Relaxed structures: Nb2Ru3Co3

In Nb2Ru3Co3, every Ru atom was replaced by Al, Ir or Pt. Each began in the structure of Nb2Ru3Co3, and the atoms and the lattice relaxed within its symmetry.

Nb2Pt3Co3 (P-4m2), held on the lattice of Nb2Ru3Co3, spin-polarized, relaxed in PBEsol (VASP):
{"group": "P-4m2", "cell": {"a": 3.741, "c": 7.408}, "sites": [["Co", "1c", 0.5, 0.5, 0.5], ["Co", "2g", 0, 0.5, 0.7461], ["Nb", "1a", 0, 0, 0], ["Nb", "1d", 0, 0, 0.5], ["Pt", "1b", 0.5, 0.5, 0], ["Pt", "2g", 0, 0.5, 0.2586]]}
